Monoclinic InHfZr4N4 from first principles

InHfZr4N4 was modelled from ScHf5N4 (C2/m) by replacing Sc by In, then replacing 80% of the Hf by Zr in an ordered pattern.

Method
VASP relaxed the cell in r2SCAN, with PBE PAW potentials (N, Zr_sv, In_d, Hf_pv), a 520 eV cutoff, Gaussian smearing of 0.1 eV. A copy was also relaxed with PBEsol (VASP), the machine-learned potential PET-MAD-S 1.6 and BEEF-vdW (VASP).

Computing times, on virtual CPUs of a shared Intel Xeon server
Method | k-points | One run
r2SCAN (VASP) | 10×5×10 | 2.8 min on 8 CPUs
PBEsol (VASP) | 10×5×10 | 3.3 min on 4 CPUs
BEEF-vdW (VASP) | 10×5×10 | 2.4 min on 6 CPUs
PET-MAD-S 1.6 | n/a | under 1 s on 1 CPU
One run is the wall time to compute the 10-atom cell from scratch, at fixed geometry with those k-points, plus any analysis of its bands, orbitals and charges, which differs between methods.

BEEF-vdW is a GGA with nonlocal correlation for dispersion forces, fitted with surface chemistry in mind. The density of states is a broadened average over interpolated bands, and can be 20% or more from the value at the Fermi level itself.

Structure
The crystal is monoclinic (Cm). Its primitive cell in fractional coordinates:
a, b, c = 3.285, 6.625, 7.117 Å; α, β, γ = 103.21°, 103.34°, 90°
N 0.1662 0.0719 0.3323
N 0.8306 0.9155 0.6611
N 0.499 0.7505 0.998
N 0.5033 0.2534 0.0066
In 0.9989 0.0016 0.9977
Zr 0.0027 0.5024 0.0054
Zr 0.327 0.6738 0.654
Zr 0.6725 0.3252 0.3449
Zr 0.3358 0.1584 0.6716
Hf 0.6641 0.8474 0.3282

Properties
Method | Formation energy (eV/atom) | Volume per atom (Å³) | Bulk modulus (GPa) | Density of states within 0.4 eV of E_F (states/eV per atom)
r2SCAN | −1.051 | 14.65 | n/a | 0.47
PBEsol | −1.019 | 14.34 | n/a | 0.53
PET-MAD-S 1.6 | −1.057 | 14.88 | 160 | n/a
BEEF-vdW | −0.802 | 14.85 | n/a | 0.55

It has no band gap in r2SCAN, and the states at the Fermi level are mainly Zr d.

Stability
At 0 K, PET-MAD-S 1.6 finds no imaginary vibration in a supercell of 80 atoms. Its r2SCAN energy of mixing from InHf5N4 and InZr5N4 in the C2/m structure is −9 meV/atom.